Hexagonal YFe6GaGe5 from first principles

The starting structure is that of TmMn6GaGe5 (P6mm), with Mn replaced by Fe, and Tm replaced by Y.

VASP relaxed the atoms and the lattice in PBE, with PBE PAW potentials (Fe_pv, Ga_d, Ge_d, Y_sv), a 520 eV cutoff, Gaussian smearing of 0.1 eV and 6×6×2 k-points along the computed cell's own vectors. The spins are collinear and spin–orbit coupling is left out, so no moment has an orbital part. An atom's moment is the part within a sphere round it, so the atoms' moments needn't add up to the cell's. In a test, such moments on V to Ni lay typically 0.2 to 0.4 μB from measured ordered moments. In a test, a search of spin orders like the one below ended with antiparallel spins for three in four known antiferromagnets, and with parallel ones for seven in eight ferromagnets.

Computing times, on virtual CPUs of a shared server
Method | k-points | Work | Runs | Total CPU time
PBE (VASP) | 6×6×2 | 1 cell of 26 atoms, relaxed | 8 | 9.4 h
A total includes any relaxation, mostly from another method's geometry, and further runs for band edges, spin states, other properties or references, whose cells and meshes can differ.

The PBE formation energy is against the pure elements, each relaxed by the same method, and has no fitted corrections. In a test on known compounds, such values lay typically 0.05 eV per atom from measured enthalpies, and over 0.18 in one case of ten. It doesn't show whether the crystal is stable against other compounds.

The crystal is hexagonal (P6mm). Its 26-atom cell in fractional coordinates:
a, b, c = 5.092, 5.092, 16.289 Å; α, β, γ = 90°, 90°, 120°
Fe 0 0.5 0.1249
Fe 0.5 0 0.1249
Fe 0.5 0.5 0.1249
Fe 0 0.5 0.3756
Fe 0.5 0 0.3756
Fe 0.5 0.5 0.3756
Fe 0 0.5 0.6249
Fe 0.5 0 0.6249
Fe 0.5 0.5 0.6249
Fe 0 0.5 0.8756
Fe 0.5 0 0.8756
Fe 0.5 0.5 0.8756
Ga 0 0 0.3247
Ga 0 0 0.8247
Ge 0.3333 0.6667 0.4996
Ge 0.6667 0.3333 0.4996
Ge 0.3333 0.6667 0.2514
Ge 0.6667 0.3333 0.2514
Ge 0 0 0.1729
Ge 0.3333 0.6667 0.9996
Ge 0.6667 0.3333 0.9996
Ge 0.3333 0.6667 0.7514
Ge 0.6667 0.3333 0.7514
Ge 0 0 0.6729
Y 0 0 0.499
Y 0 0 0.999

Spin moments in μB, in the same order of atoms:
PBE: 1.82 1.82 1.82 −1.73 −1.73 −1.73 −1.82 −1.82 −1.82 1.73 1.73 1.73 0.06 −0.06 0.08 0.08 0.00 0.00 −0.07 −0.08 −0.08 0.00 0.00 0.07 0.18 −0.18

Net spin moment of the 26-atom cell: PBE gives 0.00 μB
Formation energy: PBE gives −0.280 eV/atom
Volume: PBE gives 14.07 Å³ per atom

In PBE the state given has antiparallel spins that cancel, and no gap or one of under 0.1 eV. Its spins started with sizes of 3 μB on Fe. The cell was doubled to hold this order. The crystal was first relaxed from a start with parallel spins, and two other patterns of signs were then tried at that geometry. The lower lay 13 meV per atom of Fe below the first state, so it was relaxed in its turn and is the one given. The first had parallel spins, with a net moment of 20.33 μB for this cell. An order that wasn't tried may lie lower. The relaxation kept the symmetry of the atoms and their starting spins. Any distortions of under 0.02 Å were then averaged out.